Crystal record: CrMoN2 (P63/mmc)

The starting structure is that of MoN (P6_3/mmc), with half of the Mo replaced by Cr in one ordered arrangement.

How was it computed?
Structure relaxed by PBE in the program GPAW. Also run on that structure: r2SCAN (VASP). Relaxed separately: the machine-learned potential MACE-MPA-0 and PBEsol (VASP).

Computing times, on virtual CPUs of a shared server
Method | k-points | One run
PBE (GPAW) | 14×14×3 | 2.5 min on 2 CPUs
PBEsol (VASP) | 14×14×3 | not given
r2SCAN (VASP) | 14×14×3 | not given
MACE-MPA-0 | n/a | under 1 s on 1 CPU
One run is the wall time to compute the 8-atom cell from scratch, at fixed geometry with those k-points, plus any analysis of its bands, orbitals and charges, which differs between methods.

The density of states is a broadened average over interpolated bands, and can be 20% or more from the value at the Fermi level itself. The properties listed below are for a state without spin. A further run found that under PBE a magnetic state lies lower, so the missing moment comes from the set-up and isn't that functional's prediction.

What does the calculation predict?
Method | Formation energy (eV/atom) | Volume per atom (Å³) | Bulk modulus (GPa) | Density of states at E_F (states/eV per atom)
PBE | −0.431 | 9.19 | n/a | 0.64
MACE-MPA-0 | −0.452 | 9.32 | 394 | n/a
r2SCAN | n/a | n/a | n/a | 0.58
PBEsol | −0.657 | 8.94 | n/a | 0.62

It has no band gap in PBE, and the states at the Fermi level are mainly Cr d and Mo d. Local-orbital PBEsol in the program SIESTA disagrees on the formation energy, giving −0.861 eV/atom.

What is known of its stability?
At 0 K, MACE-MPA-0 finds no imaginary vibration in a supercell of 32 atoms.

Where are the atoms?
{"space_group": "P63/mmc (No. 194)", "abc_angstrom": [2.813, 2.813, 10.723], "angles": [90, 90, 120], "sites": [["N", "4f", 0.3333, 0.6667, 0.1205], ["Cr", "2a", 0, 0, 0], ["Mo", "2b", 0, 0, 0.25]]}